Relaxed structures: Ba2ZrTiSe6

Hydrostatic pressure was applied to Ba2ZrTiSe6. The atoms and the lattice relaxed at each pressure.

Ba2ZrTiSe6 (P-3m1), unstable to distortion according to a learned potential, relaxed in PBEsol (VASP):
{"group": "P-3m1", "cell": {"a": 7.017, "c": 6.118}, "sites": [["Ba", "2d", "1/3", "2/3", 0.742], ["Se", "6i", 0.1738, 0.3476, 0.2618], ["Ti", "1b", 0, 0, 0.5], ["Zr", "1a", 0, 0, 0]]}

Ba2ZrTiSe6 (P-3m1), at 1.5 GPa, relaxed in PBEsol (VASP):
{"group": "P-3m1", "cell": {"a": 6.945, "c": 6.053}, "sites": [["Ba", "2d", "1/3", "2/3", 0.7469], ["Se", "6i", 0.1755, 0.3509, 0.262], ["Ti", "1b", 0, 0, 0.5], ["Zr", "1a", 0, 0, 0]]}

Ba2ZrTiSe6 (P-3m1), at 3 GPa, relaxed in PBEsol (VASP):
{"group": "P-3m1", "cell": {"a": 6.884, "c": 5.998}, "sites": [["Ba", "2d", "1/3", "2/3", 0.7498], ["Se", "6i", 0.1768, 0.3536, 0.2621], ["Ti", "1b", 0, 0, 0.5], ["Zr", "1a", 0, 0, 0]]}

Ba2ZrTiSe6 (P-3m1), at 4.5 GPa, relaxed in PBEsol (VASP):
{"group": "P-3m1", "cell": {"a": 6.831, "c": 5.95}, "sites": [["Ba", "2d", "1/3", "2/3", 0.7515], ["Se", "6i", 0.1779, 0.3558, 0.2623], ["Ti", "1b", 0, 0, 0.5], ["Zr", "1a", 0, 0, 0]]}
